Relaxed structures: Bi2ZrWO8

Biaxial strain was applied to Bi2ZrWO8 in the (010) plane. Positive strain is tensile. Indices refer to the conventional cell of the ordered crystal (C2). The atoms and the rest of the lattice relaxed, so that the only stress is the imposed one.

Bi2ZrWO8 (C2), -2.4% biaxial strain in the (010) plane, relaxed in PBEsol (VASP):
{"group": "C2", "cell": {"a": 6.934, "b": 11.486, "c": 5.001, "beta": 128.89}, "sites": [["Bi", "2a", 0, 0.3954, 0], ["Bi", "2b", 0, 0.1156, 0.5], ["O", "4c", 0.1502, 0.9529, 0.9299], ["O", "4c", 0.1557, 0.5378, 0.3914], ["O", "4c", 0.2239, 0.7845, 0.4584], ["O", "4c", 0.2307, 0.7242, 0.9826], ["W", "2a", 0, 0.8371, 0], ["Zr", "2b", 0, 0.6531, 0.5]]}

Bi2ZrWO8 (C2), -1.2% biaxial strain in the (010) plane, relaxed in PBEsol (VASP):
{"group": "C2", "cell": {"a": 7.019, "b": 11.345, "c": 5.062, "beta": 128.89}, "sites": [["Bi", "2a", 0, 0.3957, 0], ["Bi", "2b", 0, 0.1155, 0.5], ["O", "4c", 0.151, 0.954, 0.9323], ["O", "4c", 0.1564, 0.5374, 0.3912], ["O", "4c", 0.2215, 0.7847, 0.4547], ["O", "4c", 0.2281, 0.7233, 0.9808], ["W", "2a", 0, 0.8372, 0], ["Zr", "2b", 0, 0.6527, 0.5]]}

Bi2ZrWO8 (C2), +1.2% biaxial strain in the (010) plane, relaxed in PBEsol (VASP):
{"group": "C2", "cell": {"a": 7.189, "b": 11.093, "c": 5.185, "beta": 128.89}, "sites": [["Bi", "2a", 0, 0.397, 0], ["Bi", "2b", 0, 0.1147, 0.5], ["O", "4c", 0.1501, 0.9559, 0.9335], ["O", "4c", 0.1564, 0.5369, 0.39], ["O", "4c", 0.2168, 0.7847, 0.447], ["O", "4c", 0.223, 0.7219, 0.9772], ["W", "2a", 0, 0.837, 0], ["Zr", "2b", 0, 0.6525, 0.5]]}

Bi2ZrWO8 (C2), +2.4% biaxial strain in the (010) plane, relaxed in PBEsol (VASP):
{"group": "C2", "cell": {"a": 7.275, "b": 10.98, "c": 5.247, "beta": 128.89}, "sites": [["Bi", "2a", 0, 0.3978, 0], ["Bi", "2b", 0, 0.1139, 0.5], ["O", "4c", 0.1486, 0.9568, 0.9324], ["O", "4c", 0.1558, 0.5367, 0.3891], ["O", "4c", 0.2146, 0.7846, 0.4431], ["O", "4c", 0.2205, 0.7214, 0.9754], ["W", "2a", 0, 0.8367, 0], ["Zr", "2b", 0, 0.6526, 0.5]]}

Bi2ZrWO8 (C2), +2.4% biaxial strain in the (010) plane, other dimensions held, relaxed in PBEsol (VASP):
{"group": "C2", "cell": {"a": 7.275, "b": 11.214, "c": 5.247, "beta": 128.89}, "sites": [["Bi", "2a", 0, 0.4018, 0], ["Bi", "2b", 0, 0.1166, 0.5], ["O", "4c", 0.1485, 0.9528, 0.9326], ["O", "4c", 0.1553, 0.5388, 0.3887], ["O", "4c", 0.2148, 0.7841, 0.443], ["O", "4c", 0.221, 0.7202, 0.9761], ["W", "2a", 0, 0.8358, 0], ["Zr", "2b", 0, 0.654, 0.5]]}
